Monoclinic MnCoFePt5Pd2Ni2 from first principles

This crystal was modelled from MnFe3PdNi (Pm; itself made from FePd by substitution) by making a 1 + 1 superlattice of Mn and Co (001) planes (on the ordered crystal's own axes), then replacing 83.3% of the Fe by Pt in an ordered pattern.

PBEsol: plane-wave DFT, gave the structure
HSE06: hybrid DFT, at the PBEsol geometry
MACE-MPA-0: machine-learned potential, relaxed for itself

Computing times, on virtual CPUs of a shared AMD EPYC server
Method | k-points | One run
PBEsol | 12×7×3 | 2.9 min on 2 CPUs
r2SCAN | 12×7×3 | 5.9 min on 2 CPUs
HSE06 | 11×7×3 | 3.2 min on 16 CPUs
MACE-MPA-0 | n/a | under 1 s on 1 CPU
One run is the wall time to compute the 12-atom cell from scratch, at fixed geometry with those k-points, plus any analysis of its bands, orbitals and charges, which differs between methods.

The formation energy's elemental references include antiferromagnetic fcc Mn. HSE06 tends to make a metal's bands too wide and its moments too large, so a GGA is often nearer to measurement. Bulk MnCoFePt5Pd2Ni2 was computed with parallel spins. At its relaxed geometry under PBEsol, the lower of two antiparallel starts ends within 15 meV per magnetic atom, so the true order is left open.

Formation energy (eV/atom): PBEsol gives −0.055, MACE-MPA-0 gives −0.093
Spin moment per atom (μB): PBEsol gives 0.94, HSE06 gives 1.14
Volume per atom (Å³): PBEsol gives 13.48, MACE-MPA-0 gives 14.18
Bulk modulus (GPa): MACE-MPA-0 gives 198

It has no band gap in PBEsol. It has none in HSE06 either.

At 0 K, MACE-MPA-0 finds no imaginary vibration at the zone centre. Its PBEsol energy of mixing from MnCoFe6Pd2Ni2 and MnCoPt6Pd2Ni2 in the Pm structure is +21 meV/atom.

The crystal is monoclinic (Pm). Its primitive cell in POSCAR format:
MnCoFePt5Pd2Ni2
1.0
2.691 0 0
0 4.6272 0.0766
0 -0.0601 12.9895
Co Mn Pt Fe Ni Pd
1 1 5 1 2 2
Direct
0.5 0.4973 0.9999
0.5 0.5083 0.5005
0 0.9846 0.0063
0 0.671 0.3377
0 0.6635 0.8324
0 0.3463 0.1623
0 0.3359 0.6567
0 0.9925 0.5041
0.5 0.8335 0.1672
0.5 0.8363 0.6595
0.5 0.1668 0.3406
0.5 0.164 0.8327